Monoclinic CrHfCN from first principles

This crystal was built from CrHfN2 (I41/amd) by making a 1 + 1 superlattice of N and C (001) planes, then rearranging the C and N atoms into a pattern of space group P21/c.

We optimised the atoms and lattice with plane-wave r2SCAN in our DFT code, keeping the symmetry. We then ran the hybrid HSE06 (our DFT code) on the result. For comparison we relaxed it with PBEsol (our DFT code).

Computing times, on virtual CPUs of a shared AMD EPYC server
Method | k-points | One run
r2SCAN (our DFT code) | 6×6×5 | 2.7 min on 2 CPUs
r2SCAN (VASP) | 6×6×5 | not given
PBEsol (our DFT code) | 6×6×5 | 2.9 min on 1 CPU
r2SCAN+rVV10 (our DFT code) | 6×6×5 | 1.7 min on 2 CPUs
HSE06 (our DFT code) | 6×6×5 | 2.3 min on 16 CPUs
HSE12s (our DFT code) | 6×6×5 | 3.3 min on 16 CPUs
PBEsol+DMFT (w2dynamics) | 8×8×6 | not given
One run is the wall time to compute the 16-atom cell from scratch, at fixed geometry with those k-points, plus any analysis of its bands, orbitals and charges, which differs between methods. DMFT's k-points and times are for primitive cells, which can have fewer atoms, and one run covers its bands and all the iterations of its loop.

r2SCAN tends to overstate a metal's moments. The formation energy's elemental references include diamond-cubic C. HSE06 tends to make a metal's bands too wide and its moments too large, so a GGA is often nearer to measurement. The density of states is a broadened average over interpolated bands, and can be 20% or more from the value at the Fermi level itself. The spins were started parallel, and another order may lie lower.

data_CrHfCN
_symmetry_space_group_name_H-M 'P21/c'
_symmetry_Int_Tables_number 14
_cell_length_a 5.41
_cell_length_b 6.278
_cell_length_c 5.396
_cell_angle_alpha 90
_cell_angle_beta 108.92
_cell_angle_gamma 90
loop_
_atom_site_label
_atom_site_fract_x
_atom_site_fract_y
_atom_site_fract_z
C1 0.5064 0.3742 0.2417
N1 0.002 0.6255 0.2507
Cr1 0.259 0.6265 0.0021
Hf1 0.2471 0.3752 0.4915

Property | Method and value
Formation energy (eV/atom) | r2SCAN gives −0.916, PBEsol gives −0.759
Spin moment per atom (μB) | r2SCAN gives 0.69, HSE06 gives 0.72, PBEsol gives 0.25
Volume per atom (Å³) | r2SCAN gives 10.84, PBEsol gives 10.30
Density of states within 0.4 eV of E_F (states/eV per atom) | r2SCAN gives 0.22, HSE06 gives 0.10, PBEsol gives 0.50

It has no band gap in r2SCAN. It has none in HSE06 or HSE12s either. Dynamical mean-field theory (PBEsol+DMFT in w2dynamics; U = 5.7 eV and J = 0.7 eV on Cr d; a static U of 6 eV on N p) describes the paramagnet at 600 K. Such results depend on U and J, and some true Mott insulators stay metals. The paramagnet is a bad metal, in which d electrons of Cr scatter too strongly to form quasiparticles, so it has no mass enhancement. It has unscreened d moments of up to 2.6 μB.

At 0 K, PBEsol finds no imaginary vibration at the zone centre. In r2SCAN another ordering, of space group Imma, lies 11 meV/atom lower.